Relaxed structures: Cs2LiAlI6

In Cs2LiAlI6, every Al atom was replaced by Ga or In. Each began in the structure of Cs2LiAlI6, and the atoms and the lattice relaxed within its symmetry.

Cs2LiAlI6 (P4/mmm), unstable to distortion according to a learned potential, relaxed in PBEsol (VASP):
{"group": "P4/mmm", "cell": {"a": 5.745, "c": 11.589}, "sites": [["Al", "1a", 0, 0, 0], ["Cs", "2h", 0.5, 0.5, 0.2757], ["I", "2e", 0, 0.5, 0.5], ["I", "2f", 0, 0.5, 0], ["I", "2g", 0, 0, 0.2252], ["Li", "1b", 0, 0, 0.5]]}

Cs2LiGaI6 (P4/mmm), unstable to distortion according to a learned potential, relaxed in PBEsol (VASP):
{"group": "P4/mmm", "cell": {"a": 5.753, "c": 11.566}, "sites": [["Cs", "2h", 0.5, 0.5, 0.2676], ["Ga", "1a", 0, 0, 0], ["I", "2e", 0, 0.5, 0.5], ["I", "2f", 0, 0.5, 0], ["I", "2g", 0, 0, 0.2304], ["Li", "1b", 0, 0, 0.5]]}
